Relaxed structures: HfSn2Se6

In HfSn2Se6, every Se atom was replaced by S or Te. Each began in the structure of HfSn2Se6, and the atoms and the lattice relaxed within its symmetry.

HfSn2Se6 (C2/m), relaxed in r2SCAN+D3(BJ) (VASP):
{"group": "C2/m", "cell": {"a": 14.048, "b": 3.792, "c": 9.184, "beta": 105.79}, "sites": [["Hf", "2b", 0, 0.5, 0], ["Se", "4i", 0.0253, 0.5, 0.3023], ["Se", "4i", 0.1376, 0, 0.0254], ["Se", "4i", 0.194, 0, 0.6392], ["Sn", "4i", 0.1657, 0, 0.3321]]}

HfSn2Se6 (C2/m), relaxed in rev-vdW-DF2 (VASP):
{"group": "C2/m", "cell": {"a": 13.817, "b": 3.814, "c": 9.179, "beta": 104.36}, "sites": [["Hf", "2b", 0, 0.5, 0], ["Se", "4i", 0.0207, 0.5, 0.3018], ["Se", "4i", 0.1396, 0, 0.0214], ["Se", "4i", 0.1902, 0, 0.6419], ["Sn", "4i", 0.1655, 0, 0.3319]]}

HfSn2Te6 (C2/m), relaxed in r2SCAN+D3(BJ) (VASP):
{"group": "C2/m", "cell": {"a": 15.045, "b": 4.002, "c": 9.904, "beta": 103.48}, "sites": [["Hf", "2b", 0, 0.5, 0], ["Sn", "4i", 0.1688, 0, 0.3337], ["Te", "4i", 0.0205, 0.5, 0.2976], ["Te", "4i", 0.14, 0, 0.0203], ["Te", "4i", 0.1868, 0, 0.6407]]}

HfSn2Te6 (C2/m), relaxed in rev-vdW-DF2 (VASP):
{"group": "C2/m", "cell": {"a": 14.313, "b": 4.053, "c": 9.801, "beta": 98.85}, "sites": [["Hf", "2b", 0, 0.5, 0], ["Sn", "4i", 0.1625, 0, 0.3439], ["Te", "4i", 0.0029, 0.5, 0.3], ["Te", "4i", 0.1434, 0, 0.0219], ["Te", "4i", 0.182, 0, 0.6568]]}

HfSn2S6 (C2/m), held on the lattice of HfSn2Se6, relaxed in r2SCAN+D3(BJ) (VASP):
{"group": "C2/m", "cell": {"a": 14.048, "b": 3.793, "c": 9.183, "beta": 105.77}, "sites": [["Hf", "2b", 0, 0.5, 0], ["S", "4i", 0.0354, 0.5, 0.2948], ["S", "4i", 0.1285, 0, 0.0364], ["S", "4i", 0.2024, 0, 0.6306], ["Sn", "4i", 0.1665, 0, 0.3333]]}

HfSn2S6 (C2/m), held on the lattice of HfSn2Se6, relaxed in rev-vdW-DF2 (VASP):
{"group": "C2/m", "cell": {"a": 13.817, "b": 3.814, "c": 9.179, "beta": 104.36}, "sites": [["Hf", "2b", 0, 0.5, 0], ["S", "4i", 0.032, 0.5, 0.2946], ["S", "4i", 0.1301, 0, 0.0331], ["S", "4i", 0.1993, 0, 0.6325], ["Sn", "4i", 0.1664, 0, 0.3324]]}
